Relaxed structures: Ge3Si7

In Ge3Si7, one Si atom in 21 (site 5 of 7) was replaced by Ga or As. All runs used one cell of 30 atoms, in which the atoms and the lattice relaxed.

Ge3Si7 (Cm), relaxed in PBEsol (GPAW):
{"group": "Cm", "cell": {"a": 6.75, "b": 3.899, "c": 16.04, "beta": 98.02}, "sites": [["Ge", "2a", 0.0006, 0.5, 0.5016], ["Ge", "2a", 0.1489, 0, 0.4465], ["Ge", "2a", 0.4506, 0.5, 0.852], ["Si", "2a", 0.0509, 0.5, 0.6529], ["Si", "2a", 0.0985, 0, 0.2953], ["Si", "2a", 0.1997, 0.5, 0.0992], ["Si", "2a", 0.2492, 0.5, 0.2476], ["Si", "2a", 0.3011, 0, 0.9034], ["Si", "2a", 0.3504, 0, 0.0512], ["Si", "2a", 0.4, 0.5, 0.7003]]}

Ga substituting for Si (site 5 of 7) in Ge3Si7 (Cm), 1 in 21, relaxed in PBEsol (GPAW):
30
Lattice="-5.8633 -3.3852 -0.0006 5.8656 -3.3892 0.0003 1.9558 1.1292 15.8621" pbc="T T T"
Si 0 -4.526 0.821
Si -1.948 -1.124 0.825
Si 1.946 -1.126 0.821
Si -3.899 -2.251 1.573
Si 0 -2.275 1.573
Si 3.895 -2.252 1.574
Si 0.002 -2.302 3.933
Si -3.869 -2.234 3.933
Si 3.873 -2.236 3.933
Si -1.955 -3.387 4.649
Si 1.955 -3.389 4.649
Ga -0.002 -0.001 4.634
Ge -1.953 -3.385 7.067
Ge 1.958 -3.388 7.067
Ge 0.004 0.002 7.077
Ge 0.001 -4.522 7.963
Ge -1.948 -1.124 7.961
Ge 1.95 -1.127 7.963
Si 0.003 -4.507 10.37
Si -1.955 -1.129 10.369
Si 1.964 -1.133 10.371
Si -3.91 -2.258 11.103
Si 0.003 -2.253 11.115
Si 3.916 -2.26 11.116
Ge -3.909 -2.257 13.514
Ge 0.002 -2.255 13.531
Ge 3.914 -2.26 13.531
Si -1.958 -3.383 14.329
Si 1.956 -3.393 14.33
Si 0.005 0.003 14.336

As substituting for Si (site 5 of 7) in Ge3Si7 (Cm), 1 in 21, relaxed in PBEsol (GPAW):
30
Lattice="-5.866 -3.3867 0.0096 5.8637 -3.3829 -0.0048 1.9357 1.1176 15.8398" pbc="T T T"
Si -0.003 -4.515 0.822
Si -1.956 -1.129 0.823
Si 1.952 -1.128 0.818
Si -3.912 -2.258 1.558
Si -0.001 -2.254 1.556
Si 3.911 -2.257 1.551
Si -0.008 -2.327 3.897
Si -3.85 -2.223 3.901
Si 3.844 -2.226 3.892
Si -1.956 -3.392 4.683
Si 1.948 -3.381 4.678
As 0.001 0 4.658
Ge -1.97 -3.395 7.072
Ge 1.939 -3.392 7.067
Ge -0.015 -0.009 7.151
Ge 1.96 -1.144 7.948
Ge -0.013 -4.5 7.953
Ge -1.988 -1.148 7.953
Si -0.014 -4.523 10.356
Si -1.966 -1.135 10.359
Si 1.94 -1.134 10.351
Si -3.924 -2.265 11.1
Si -0.012 -2.263 11.1
Si 3.898 -2.262 11.095
Ge -3.928 -2.268 13.512
Ge -0.019 -2.267 13.508
Ge 3.891 -2.266 13.504
Si -1.974 -3.395 14.319
Si 1.937 -3.395 14.314
Si -0.015 -0.009 14.312
